Orthorhombic Nd2Cr4Si5 from first principles

The starting structure is that of Sc2Cr4Si5 (Ibam), with Sc replaced by Nd.

VASP relaxed the atoms and the lattice in PBE, with PBE PAW potentials (Si, Cr_pv, Nd_3), a 520 eV cutoff, Gaussian smearing of 0.1 eV and 5×5×5 k-points along the computed cell's own vectors. The spins are collinear and spin–orbit coupling is left out, so no moment has an orbital part. An atom's moment is the part within a sphere round it, so the atoms' moments needn't add up to the cell's. In a test, such moments on V to Ni lay typically 0.2 to 0.4 μB from measured ordered moments. In a test, a search of spin orders like the one below ended with antiparallel spins for three in four known antiferromagnets, and with parallel ones for seven in eight ferromagnets.

Computing times, on virtual CPUs of a shared Intel Xeon server
Method | k-points | Work | Runs | Total CPU time
PBE (VASP) | 5×5×5 | 1 cell of 22 atoms, relaxed | 6 | 6.6 h
A total includes any relaxation, mostly from another method's geometry, and further runs for band edges, spin states, other properties or references, whose cells and meshes can differ.

A machine-learned potential finds that the relaxed structure, once disturbed, distorts and gains about 19 meV per atom or more. The 4f electrons of Nd are frozen in the core, as in Nd³⁺, so no computed moment includes theirs. By Hund's rules the free ion has 3.27 μB, from spin and orbit together, and a crystal's field can lower that. The PBE formation energy is against the pure elements, each relaxed by the same method, and has no fitted corrections. In a test on known compounds, such values lay typically 0.05 eV per atom from measured enthalpies, and over 0.18 in one case of ten. It doesn't show whether the crystal is stable against other compounds.

The crystal is orthorhombic (Ibam). Its 22-atom cell in JSON:
{"lattice_angstrom": [[0.0, 0.0, 5.13], [7.9243, 0.0, 0.0], [-3.9622, 8.4652, 2.565]], "species": ["Si", "Si", "Si", "Si", "Si", "Si", "Si", "Si", "Si", "Si", "Cr", "Cr", "Cr", "Cr", "Cr", "Cr", "Cr", "Cr", "Nd", "Nd", "Nd", "Nd"], "fractional": [[0.25, 0.0, 0.0], [0.7066, 0.0183, 0.5868], [0.2934, 0.9817, 0.4132], [0.7934, 0.4315, 0.4132], [0.75, 0.0, 0.0], [0.4374, 0.4943, 0.1252], [0.5626, 0.5057, 0.8748], [0.0626, 0.3691, 0.8748], [0.9374, 0.6309, 0.1252], [0.2066, 0.5685, 0.5868], [0.5646, 0.6854, 0.3709], [0.0646, 0.6854, 0.3709], [0.4354, 0.3146, 0.6291], [0.0579, 0.6847, 0.8841], [0.9421, 0.3153, 0.1159], [0.4421, 0.8006, 0.1159], [0.5579, 0.1994, 0.8841], [0.9354, 0.3146, 0.6291], [0.3573, 0.264, 0.2854], [0.8573, 0.0214, 0.2854], [0.1427, 0.9786, 0.7146], [0.6427, 0.736, 0.7146]]}

Spin moments in μB, without the 4f electrons of Nd, in the same order of atoms:
PBE: 0.00 0.01 −0.01 0.01 0.00 0.01 −0.01 0.01 −0.01 −0.01 0.00 0.00 0.00 1.20 −1.20 1.20 −1.20 0.00 0.02 −0.02 0.02 −0.02

Property | Method and value
Net spin moment of the 22-atom cell, without the 4f electrons of Nd | PBE gives 0.00 μB
Formation energy | PBE gives −0.231 eV/atom
Volume | PBE gives 15.64 Å³ per atom

In PBE the state given has antiparallel spins that cancel, and no gap or one of under 0.1 eV. Its spins started with sizes of 3 μB on some of the Cr. The crystal was first relaxed from a start with parallel spins, and two other patterns of signs were then tried at that geometry. The lower lay 5 meV per atom of Cr below the first state, so it was relaxed in its turn and is the one given. The first had parallel spins, with a net moment of 4.35 μB for this cell. So small a difference leaves the true order open. The relaxation kept the symmetry of the atoms and their starting spins. Any distortions of under 0.02 Å were then averaged out.